Relaxed structures: NiO

In NiO, one Ni atom in 14 was replaced by C, Rh or Re. All runs used one cell of 28 atoms, in which the atoms and the lattice relaxed.

Rh substituting for Ni in NiO (R-3m), 1 in 14, spin-polarized, relaxed in PBEsol:
{"group": "R-3", "cell": {"a": 7.782, "c": 14.223}, "sites": [["Ni", "3b", 0, 0, 0.5], ["Ni", "18f", 0.0441, 0.2343, 0.6669], ["Ni", "18f", 0.0509, 0.2396, 0.1661], ["O", "6c", 0, 0, 0.248], ["O", "18f", 0.0457, 0.237, 0.4167], ["O", "18f", 0.0525, 0.2438, 0.9172], ["Rh", "3a", 0, 0, 0]]}

Re substituting for Ni in NiO (R-3m), 1 in 14, spin-polarized, relaxed in PBEsol:
{"group": "R-3", "cell": {"a": 7.724, "c": 14.629}, "sites": [["Ni", "3b", 0, 0, 0.5], ["Ni", "18f", 0.0451, 0.2383, 0.6665], ["Ni", "18f", 0.0555, 0.2439, 0.1716], ["O", "6c", 0, 0, 0.2511], ["O", "18f", 0.0385, 0.2345, 0.4152], ["O", "18f", 0.0509, 0.2268, 0.9127], ["Re", "3a", 0, 0, 0]]}
